Relaxed structures: Cd2OTe

In Cd2OTe, every Cd atom was replaced by Ca or Hg. Each began in the structure of Cd2OTe, and the atoms and the lattice relaxed within its symmetry.

Cd2OTe (I-42d), relaxed in LDA (VASP):
{"group": "I-42d", "cell": {"a": 5.685, "c": 11.22}, "sites": [["Cd", "8d", 0.158, 0.75, 0.125], ["O", "4a", 0, 0, 0], ["Te", "4b", 0, 0, 0.5]]}

Cd2OTe (I-42d), relaxed in TM (VASP):
{"group": "I-42d", "cell": {"a": 5.783, "c": 11.313}, "sites": [["Cd", "8d", 0.157, 0.75, 0.125], ["O", "4a", 0, 0, 0], ["Te", "4b", 0, 0, 0.5]]}

Ca2OTe (I-42d), relaxed in PBEsol (our DFT code):
{"group": "I-42d", "cell": {"a": 6.871, "c": 8.022}, "sites": [["Ca", "8d", 0.1455, 0.75, 0.125], ["O", "4a", 0, 0, 0], ["Te", "4b", 0, 0, 0.5]]}

Ca2OTe (I-42d), relaxed in LDA (VASP):
{"group": "I-42d", "cell": {"a": 6.812, "c": 7.827}, "sites": [["Ca", "8d", 0.1456, 0.75, 0.125], ["O", "4a", 0, 0, 0], ["Te", "4b", 0, 0, 0.5]]}

Ca2OTe (I-42d), relaxed in TM (VASP):
{"group": "I-42d", "cell": {"a": 6.958, "c": 7.939}, "sites": [["Ca", "8d", 0.1485, 0.75, 0.125], ["O", "4a", 0, 0, 0], ["Te", "4b", 0, 0, 0.5]]}

Ca2OTe (I-42d), relaxed in r2SCAN+D3(BJ) (our DFT code):
{"group": "I-42d", "cell": {"a": 6.905, "c": 8.026}, "sites": [["Ca", "8d", 0.146, 0.75, 0.125], ["O", "4a", 0, 0, 0], ["Te", "4b", 0, 0, 0.5]]}

Ca2OTe (I-42d), relaxed in HSE06 (our DFT code):
{"group": "I-42d", "cell": {"a": 6.901, "c": 8.266}, "sites": [["Ca", "8d", 0.1442, 0.75, 0.125], ["O", "4a", 0, 0, 0], ["Te", "4b", 0, 0, 0.5]]}

Hg2OTe (I-42d), relaxed in PBEsol (our DFT code):
{"group": "I-42d", "cell": {"a": 5.805, "c": 11.582}, "sites": [["Hg", "8d", 0.1685, 0.75, 0.125], ["O", "4a", 0, 0, 0], ["Te", "4b", 0, 0, 0.5]]}

Hg2OTe (I-42d), relaxed in LDA (VASP):
{"group": "I-42d", "cell": {"a": 5.723, "c": 11.628}, "sites": [["Hg", "8d", 0.1678, 0.75, 0.125], ["O", "4a", 0, 0, 0], ["Te", "4b", 0, 0, 0.5]]}

Hg2OTe (I-42d), relaxed in TM (VASP):
{"group": "I-42d", "cell": {"a": 5.819, "c": 11.695}, "sites": [["Hg", "8d", 0.1671, 0.75, 0.125], ["O", "4a", 0, 0, 0], ["Te", "4b", 0, 0, 0.5]]}

Hg2OTe (I-42d), relaxed in r2SCAN+D3(BJ) (our DFT code):
{"group": "I-42d", "cell": {"a": 5.806, "c": 11.661}, "sites": [["Hg", "8d", 0.166, 0.75, 0.125], ["O", "4a", 0, 0, 0], ["Te", "4b", 0, 0, 0.5]]}

Hg2OTe (I-42d), relaxed in HSE06 (our DFT code):
{"group": "I-42d", "cell": {"a": 5.861, "c": 11.568}, "sites": [["Hg", "8d", 0.1695, 0.75, 0.125], ["O", "4a", 0, 0, 0], ["Te", "4b", 0, 0, 0.5]]}

Ca2OTe (I-42d), held on the lattice of Cd2OTe, relaxed in r2SCAN (our DFT code):
{"group": "I-42d", "cell": {"a": 5.797, "c": 11.327}, "sites": [["Ca", "8d", 0.132, 0.75, 0.125], ["O", "4a", 0, 0, 0], ["Te", "4b", 0, 0, 0.5]]}

Ca2OTe (I-42d), held on the lattice of Cd2OTe, relaxed in PBEsol (our DFT code):
{"group": "I-42d", "cell": {"a": 5.765, "c": 11.193}, "sites": [["Ca", "8d", 0.1324, 0.75, 0.125], ["O", "4a", 0, 0, 0], ["Te", "4b", 0, 0, 0.5]]}

Ca2OTe (I-42d), held on the lattice of Cd2OTe, relaxed in LDA (VASP):
{"group": "I-42d", "cell": {"a": 5.686, "c": 11.217}, "sites": [["Ca", "8d", 0.1312, 0.75, 0.125], ["O", "4a", 0, 0, 0], ["Te", "4b", 0, 0, 0.5]]}

Ca2OTe (I-42d), held on the lattice of Cd2OTe, relaxed in TM (VASP):
{"group": "I-42d", "cell": {"a": 5.783, "c": 11.312}, "sites": [["Ca", "8d", 0.1339, 0.75, 0.125], ["O", "4a", 0, 0, 0], ["Te", "4b", 0, 0, 0.5]]}

Ca2OTe (I-42d), held on the lattice of Cd2OTe, relaxed in r2SCAN+D3(BJ) (our DFT code):
{"group": "I-42d", "cell": {"a": 5.762, "c": 11.293}, "sites": [["Ca", "8d", 0.1317, 0.75, 0.125], ["O", "4a", 0, 0, 0], ["Te", "4b", 0, 0, 0.5]]}

Ca2OTe (I-42d), held on the lattice of Cd2OTe, relaxed in HSE06 (our DFT code):
{"group": "I-42d", "cell": {"a": 5.833, "c": 11.199}, "sites": [["Ca", "8d", 0.1328, 0.75, 0.125], ["O", "4a", 0, 0, 0], ["Te", "4b", 0, 0, 0.5]]}
